Hexagonal ZrCr6GaSn5 from first principles

The starting structure is that of ZrMn6GaSn5 (P-6m2), with Mn replaced by Cr.

VASP relaxed the atoms and the lattice in PBE, with PBE PAW potentials (Cr_pv, Ga_d, Zr_sv, Sn_d), a 520 eV cutoff, Gaussian smearing of 0.1 eV and 6×6×3 k-points along the computed cell's own vectors. The spins are collinear and spin–orbit coupling is left out, so no moment has an orbital part. An atom's moment is the part within a sphere round it, so the atoms' moments needn't add up to the cell's.

Computing times, on virtual CPUs of a shared Intel Xeon server
Method | k-points | Work | Runs | Total CPU time
PBE (VASP) | 6×6×3 | 1 cell of 13 atoms, relaxed | 6 | 5.8 h
A total includes any relaxation, mostly from another method's geometry, and further runs for band edges, spin states, other properties or references, whose cells and meshes can differ.

The PBE formation energy is against the pure elements, each relaxed by the same method, and has no fitted corrections. In a test on known compounds, such values lay typically 0.05 eV per atom from measured enthalpies, and over 0.18 in one case of ten.

Net spin moment of the 13-atom cell: PBE gives 0.00 μB
Formation energy: PBE gives 0.057 eV/atom
Volume: PBE gives 16.71 Å³ per atom

In PBE the state given has no atom with a moment of 0.1 μB or more, and no gap or one of under 0.1 eV. Its spins started with sizes of 3 μB on Cr. The crystal was first relaxed from a start with parallel spins, and two other patterns of signs were then tried at that geometry. Both ended with much the same moments as the first. An order that wasn't tried may lie lower. The relaxation kept the symmetry of the atoms and their starting spins. Any distortions of under 0.02 Å were then averaged out.

As the formation energy is positive, the crystal is unstable against its elements in this method.

The crystal is hexagonal (P-6m2). Its 13-atom cell in fractional coordinates:
a, b, c = 5.289, 5.289, 8.968 Å; α, β, γ = 90°, 90°, 120°
Cr 0.9788 0.4894 0.7402
Cr 0.5106 0.4894 0.7402
Cr 0.5106 0.0212 0.7402
Cr 0.9788 0.4894 0.2598
Cr 0.5106 0.4894 0.2598
Cr 0.5106 0.0212 0.2598
Ga 0.6667 0.3333 0.5
Zr 0 0 0.5
Sn 0 0 0.832
Sn 0 0 0.168
Sn 0.3333 0.6667 0
Sn 0.6667 0.3333 0
Sn 0.3333 0.6667 0.5

Spin moments in μB, in the same order of atoms:
PBE: 0.00 0.00 0.00 0.00 0.00 0.00 0.00 0.00 0.00 0.00 0.00 0.00 0.00